Relaxed structures: SiGe5N8

Biaxial strain was applied to SiGe5N8 in the (001) plane. Positive strain is tensile. The atoms and the rest of the lattice relaxed, so that the only stress is the imposed one.

SiGe5N8 (I-4), -2% biaxial strain in the (001) plane, relaxed in PBE (VASP):
{"group": "I-4", "cell": {"a": 6.694, "c": 6.917}, "sites": [["Ge", "2d", 0, 0.5, 0.75], ["Ge", "8g", 0.1266, 0.7505, 0.3725], ["N", "8g", 0.0222, 0.2771, 0.5954], ["N", "8g", 0.0232, 0.2135, 0.1469], ["Si", "2a", 0, 0, 0]]}

SiGe5N8 (I-4), -1% biaxial strain in the (001) plane, relaxed in PBE (VASP):
{"group": "I-4", "cell": {"a": 6.762, "c": 6.841}, "sites": [["Ge", "2d", 0, 0.5, 0.75], ["Ge", "8g", 0.1283, 0.7504, 0.3725], ["N", "8g", 0.0242, 0.2783, 0.5948], ["N", "8g", 0.0247, 0.2126, 0.1471], ["Si", "2a", 0, 0, 0]]}

SiGe5N8 (I-4), +1% biaxial strain in the (001) plane, relaxed in PBE (VASP):
{"group": "I-4", "cell": {"a": 6.899, "c": 6.696}, "sites": [["Ge", "2d", 0, 0.5, 0.75], ["Ge", "8g", 0.1311, 0.7504, 0.3724], ["N", "8g", 0.0275, 0.2111, 0.1471], ["N", "8g", 0.0275, 0.2801, 0.5941], ["Si", "2a", 0, 0, 0]]}

SiGe5N8 (I-4), +2% biaxial strain in the (001) plane, relaxed in PBE (VASP):
{"group": "I-4", "cell": {"a": 6.967, "c": 6.627}, "sites": [["Ge", "2d", 0, 0.5, 0.75], ["Ge", "8g", 0.1322, 0.7504, 0.3723], ["N", "8g", 0.0287, 0.2106, 0.147], ["N", "8g", 0.0289, 0.2808, 0.594], ["Si", "2a", 0, 0, 0]]}

SiGe5N8 (I-4), +2% biaxial strain in the (001) plane, other dimensions held, relaxed in PBE (VASP):
{"group": "I-4", "cell": {"a": 6.967, "c": 6.768}, "sites": [["Ge", "2d", 0, 0.5, 0.75], ["Ge", "8g", 0.1308, 0.7505, 0.3726], ["N", "8g", 0.0291, 0.2093, 0.1488], ["N", "8g", 0.0293, 0.2819, 0.5923], ["Si", "2a", 0, 0, 0]]}
